Crystal record: Rb2MnV2O7 (P-421m)

The starting structure is that of K2MnV2O7 (P-421m), with K replaced by Rb.

VASP relaxed the atoms and the lattice in PBE+U, with PBE PAW potentials (O, V_pv, Mn_pv, Rb_sv), a 520 eV cutoff, Gaussian smearing of 0.05 eV, U = 3.25 eV on V d, U = 3.9 eV on Mn d and 3×3×4 k-points along the computed cell's own vectors. r2SCAN was run once at that geometry, with no U, from the same starting spins. The spins are collinear and spin–orbit coupling is left out, so no moment has an orbital part. An atom's moment is the part within a sphere round it, so the atoms' moments needn't add up to the cell's. In a test, such moments on V to Ni lay typically 0.2 to 0.4 μB from measured ordered moments. In a test, a search of spin orders like the one below ended with antiparallel spins for three in four known antiferromagnets, and with parallel ones for seven in eight ferromagnets.

Computing times, on virtual CPUs of a shared server
Method | k-points | Work | Runs | Total CPU time
PBE+U (VASP) | 3×3×4 | 1 cell of 24 atoms, relaxed | 3 | 80 min
r2SCAN (VASP) | 3×3×4 | 1 cell of 24 atoms, fixed geometry | 1 | 62 min
A total includes any relaxation, mostly from another method's geometry, and further runs for band edges, spin states, other properties or references, whose cells and meshes can differ.

The PBE+U formation energy is against the pure elements, each relaxed by the same method but with no U on V or Mn. It includes the fitted corrections of Wang et al. (2021) that the Materials Project uses: −0.687 eV for each O, −1.700 eV for each V and −1.668 eV for each Mn. In a test on known compounds, such values lay typically 0.05 eV per atom from measured enthalpies, and over 0.18 in one case of ten. It doesn't show whether the crystal is stable against other compounds.

Net spin moment of the 24-atom cell: PBE+U gives 10.00 μB, r2SCAN gives 9.99 μB
Formation energy: PBE+U gives −2.393 eV/atom
Volume: PBE+U gives 19.34 Å³ per atom

In PBE+U the state given has parallel spins, and a gap at the computed k-points. Its spins started with sizes of 3 μB on V and 5 μB on Mn. The crystal was first relaxed from a start with parallel spins, and one other pattern of signs was then tried at that geometry. The first state is the one given. The other had antiparallel spins that cancel, and lay within 1 meV per atom of Mn of it, above or below. So small a difference leaves the true order open. The relaxation kept the symmetry of the atoms and their starting spins. Any distortions of under 0.02 Å were then averaged out.

The crystal is tetragonal, P-421m (No. 113), with a = 8.827 Å, c = 5.959 Å. These and the sites are of the conventional cell, and the computed one has 24 atoms.

Element | Site | Position | Spin moment in PBE+U (μB) | Spin moment in r2SCAN (μB)
O | 2c | 1/2, 0, 0.1457 | 0.00 | 0.00
O | 4e | 0.1447, 0.3553, 0.2330 | 0.01 | 0.02
O | 8f | 0.5865, 0.3133, 0.1638 | 0.00 | 0.01
V | 4e | 0.6394, 0.1394, 0.0492 | 0.09 | 0.11
Mn | 2a | 0, 0, 0 | 4.56 | 4.43
Rb | 4e | 0.3378, 0.1622, 0.5100 | 0.00 | 0.00